Relaxed structures: NiS

The amount of Au in NiS was varied, by putting it in place of one Ni atom in cells of 36, 24 and 12 atoms. In each cell the atoms and the lattice relaxed.

NiS (P63/mmc), relaxed in revTPSS (VASP):
{"group": "P6_3/mmc", "cell": {"a": 3.418, "c": 5.134}, "sites": [["Ni", "2a", 0, 0, 0], ["S", "2d", "1/3", "2/3", 0.75]]}

NiS (P63/mmc), relaxed in RPBE (SIESTA):
{"group": "P6_3/mmc", "cell": {"a": 3.477, "c": 5.32}, "sites": [["Ni", "2a", 0, 0, 0], ["S", "2d", "1/3", "2/3", 0.75]]}

Au substituting for Ni in NiS (P63/mmc), 5.56% Au, relaxed in PBEsol (VASP):
{"group": "R-3m", "cell": {"a": 10.323, "c": 15.332}, "sites": [["Au", "3a", 0, 0, 0], ["Ni", "3b", 0, 0, 0.5], ["Ni", "6c", 0, 0, 0.1706], ["Ni", "6c", 0, 0, 0.3342], ["Ni", "18f", 0, 0.3374, 0], ["Ni", "18g", 0, 0.3301, 0.5], ["S", "18h", 0.0989, 0.5494, 0.7575], ["S", "18h", 0.1099, 0.2199, 0.4152], ["S", "18h", 0.1102, 0.5551, 0.4152]]}

Au substituting for Ni in NiS (P63/mmc), 5.56% Au, relaxed in RPBE (SIESTA):
{"group": "R-3m", "cell": {"a": 10.54, "c": 16.076}, "sites": [["Au", "3a", 0, 0, 0], ["Ni", "3b", 0, 0, 0.5], ["Ni", "6c", 0, 0, 0.1703], ["Ni", "6c", 0, 0, 0.3339], ["Ni", "18f", 0, 0.3371, 0], ["Ni", "18g", 0, 0.3292, 0.5], ["S", "18h", 0.0986, 0.5493, 0.7584], ["S", "18h", 0.1098, 0.2195, 0.415], ["S", "18h", 0.1099, 0.555, 0.4149]]}

Au substituting for Ni in NiS (P63/mmc), 8.33% Au, relaxed in PBEsol (VASP):
{"group": "P-31m", "cell": {"a": 5.974, "c": 10.267}, "sites": [["Au", "1b", 0, 0, 0.5], ["Ni", "1a", 0, 0, 0], ["Ni", "2c", "1/3", "2/3", 0], ["Ni", "2d", "1/3", "2/3", 0.5], ["Ni", "2e", 0, 0, 0.2454], ["Ni", "4h", "1/3", "2/3", 0.2443], ["S", "6k", 0, 0.3301, 0.8777], ["S", "6k", 0, 0.3544, 0.3647]]}

Au substituting for Ni in NiS (P63/mmc), 8.33% Au, relaxed in RPBE (SIESTA):
{"group": "P-31m", "cell": {"a": 6.104, "c": 10.756}, "sites": [["Au", "1a", 0, 0, 0], ["Ni", "1b", 0, 0, 0.5], ["Ni", "2c", "1/3", "2/3", 0], ["Ni", "2d", "1/3", "2/3", 0.5], ["Ni", "2e", 0, 0, 0.2541], ["Ni", "4h", "1/3", "2/3", 0.2563], ["S", "6k", 0, 0.3295, 0.3777], ["S", "6k", 0, 0.3559, 0.8639]]}

Au substituting for Ni in NiS (P63/mmc), 16.7% Au, relaxed in PBEsol (VASP):
{"group": "R-3", "cell": {"a": 6.065, "c": 15.511}, "sites": [["Au", "3a", 0, 0, 0], ["Ni", "3b", 0, 0, 0.5], ["Ni", "6c", 0, 0, 0.1669], ["Ni", "6c", 0, 0, 0.3337], ["S", "18f", 0.0042, 0.6454, 0.9119]]}

Au substituting for Ni in NiS (P63/mmc), 16.7% Au, relaxed in PBE (Quantum ESPRESSO):
{"group": "R-3", "cell": {"a": 6.146, "c": 15.871}, "sites": [["Au", "3a", 0, 0, 0], ["Ni", "3b", 0, 0, 0.5], ["Ni", "6c", 0, 0, 0.1667], ["Ni", "6c", 0, 0, 0.3335], ["S", "18f", 0.0043, 0.6451, 0.9118]]}

Au substituting for Ni in NiS (P63/mmc), 16.7% Au, relaxed in revTPSS (VASP):
{"group": "R-3", "cell": {"a": 6.082, "c": 15.725}, "sites": [["Au", "3a", 0, 0, 0], ["Ni", "3b", 0, 0, 0.5], ["Ni", "6c", 0, 0, 0.1654], ["Ni", "6c", 0, 0, 0.3334], ["S", "18f", 0.0046, 0.6448, 0.9117]]}

Au substituting for Ni in NiS (P63/mmc), 16.7% Au, relaxed in RPBE (SIESTA):
{"group": "R-3", "cell": {"a": 6.194, "c": 16.271}, "sites": [["Au", "3b", 0, 0, 0.5], ["Ni", "3a", 0, 0, 0], ["Ni", "6c", 0, 0, 0.1667], ["Ni", "6c", 0, 0, 0.3345], ["S", "18f", 0.0051, 0.3613, 0.4113]]}
